Relaxed structures: GeSi3C3Sn

Biaxial strain was applied to GeSi3C3Sn in the (001) plane. Positive strain is tensile. Indices refer to the conventional cell of the ordered crystal (Cm). The atoms and the rest of the lattice relaxed, so that the only stress is the imposed one.

GeSi3C3Sn (Cm), +0.75% biaxial strain in the (001) plane, relaxed in r2SCAN (VASP):
{"group": "Cm", "cell": {"a": 12.785, "b": 3.381, "c": 5.916, "beta": 117.34}, "sites": [["C", "2a", 0.1763, 0, 0.8688], ["C", "2a", 0.1824, 0.5, 0.3228], ["C", "2a", 0.4548, 0, 0.79], ["Ge", "2a", 0.4329, 0.5, 0.2672], ["Si", "2a", 0.0078, 0, 0.7044], ["Si", "2a", 0.015, 0.5, 0.1486], ["Si", "2a", 0.2285, 0.5, 0.0623], ["Sn", "2a", 0.2523, 0, 0.5859]]}

GeSi3C3Sn (Cm), +0.75% biaxial strain in the (001) plane, relaxed in PBEsol (VASP):
{"group": "Cm", "cell": {"a": 12.837, "b": 3.331, "c": 5.956, "beta": 117.53}, "sites": [["C", "2a", 0.1761, 0, 0.8677], ["C", "2a", 0.1825, 0.5, 0.3206], ["C", "2a", 0.4546, 0, 0.7901], ["Ge", "2a", 0.4319, 0.5, 0.2704], ["Si", "2a", 0.008, 0, 0.7072], ["Si", "2a", 0.0171, 0.5, 0.1461], ["Si", "2a", 0.2274, 0.5, 0.0604], ["Sn", "2a", 0.2525, 0, 0.5875]]}

GeSi3C3Sn (Cm), +1.5% biaxial strain in the (001) plane, relaxed in r2SCAN (VASP):
{"group": "Cm", "cell": {"a": 12.771, "b": 3.406, "c": 5.912, "beta": 116.75}, "sites": [["C", "2a", 0.1764, 0, 0.869], ["C", "2a", 0.182, 0.5, 0.3229], ["C", "2a", 0.4551, 0, 0.7905], ["Ge", "2a", 0.4329, 0.5, 0.2676], ["Si", "2a", 0.0081, 0, 0.7049], ["Si", "2a", 0.0147, 0.5, 0.1488], ["Si", "2a", 0.2286, 0.5, 0.0619], ["Sn", "2a", 0.2522, 0, 0.5844]]}

GeSi3C3Sn (Cm), +1.5% biaxial strain in the (001) plane, relaxed in PBEsol (VASP):
{"group": "Cm", "cell": {"a": 12.809, "b": 3.356, "c": 5.94, "beta": 116.84}, "sites": [["C", "2a", 0.1762, 0, 0.8677], ["C", "2a", 0.1821, 0.5, 0.3212], ["C", "2a", 0.4551, 0, 0.791], ["Ge", "2a", 0.4317, 0.5, 0.2704], ["Si", "2a", 0.0083, 0, 0.7072], ["Si", "2a", 0.0165, 0.5, 0.1471], ["Si", "2a", 0.2274, 0.5, 0.0597], ["Sn", "2a", 0.2526, 0, 0.5857]]}

GeSi3C3Sn (Cm), +2.25% biaxial strain in the (001) plane, relaxed in r2SCAN (VASP):
{"group": "Cm", "cell": {"a": 12.759, "b": 3.431, "c": 5.908, "beta": 116.17}, "sites": [["C", "2a", 0.1764, 0, 0.8693], ["C", "2a", 0.1817, 0.5, 0.323], ["C", "2a", 0.4554, 0, 0.7909], ["Ge", "2a", 0.4328, 0.5, 0.2679], ["Si", "2a", 0.0084, 0, 0.7053], ["Si", "2a", 0.0145, 0.5, 0.149], ["Si", "2a", 0.2287, 0.5, 0.0616], ["Sn", "2a", 0.252, 0, 0.5829]]}

GeSi3C3Sn (Cm), +2.25% biaxial strain in the (001) plane, relaxed in PBEsol (VASP):
{"group": "Cm", "cell": {"a": 12.785, "b": 3.38, "c": 5.925, "beta": 116.16}, "sites": [["C", "2a", 0.1763, 0, 0.8678], ["C", "2a", 0.1818, 0.5, 0.3219], ["C", "2a", 0.4556, 0, 0.7917], ["Ge", "2a", 0.4315, 0.5, 0.2703], ["Si", "2a", 0.0086, 0, 0.7072], ["Si", "2a", 0.0161, 0.5, 0.1479], ["Si", "2a", 0.2275, 0.5, 0.0591], ["Sn", "2a", 0.2526, 0, 0.5841]]}

GeSi3C3Sn (Cm), +2.25% biaxial strain in the (001) plane, other dimensions held, relaxed in r2SCAN (VASP):
{"group": "Cm", "cell": {"a": 12.893, "b": 3.431, "c": 5.951, "beta": 116.82}, "sites": [["C", "2a", 0.1762, 0, 0.8696], ["C", "2a", 0.1816, 0.5, 0.3222], ["C", "2a", 0.4555, 0, 0.7909], ["Ge", "2a", 0.4331, 0.5, 0.2672], ["Si", "2a", 0.0084, 0, 0.705], ["Si", "2a", 0.0146, 0.5, 0.1485], ["Si", "2a", 0.2287, 0.5, 0.0628], ["Sn", "2a", 0.2519, 0, 0.5839]]}

GeSi3C3Sn (Cm), +2.25% biaxial strain in the (001) plane, other dimensions held, relaxed in PBEsol (VASP):
{"group": "Cm", "cell": {"a": 12.954, "b": 3.38, "c": 5.998, "beta": 117.07}, "sites": [["C", "2a", 0.176, 0, 0.8688], ["C", "2a", 0.1816, 0.5, 0.3199], ["C", "2a", 0.4557, 0, 0.7913], ["Ge", "2a", 0.432, 0.5, 0.2702], ["Si", "2a", 0.0087, 0, 0.7077], ["Si", "2a", 0.0166, 0.5, 0.1462], ["Si", "2a", 0.2274, 0.5, 0.0607], ["Sn", "2a", 0.252, 0, 0.5852]]}
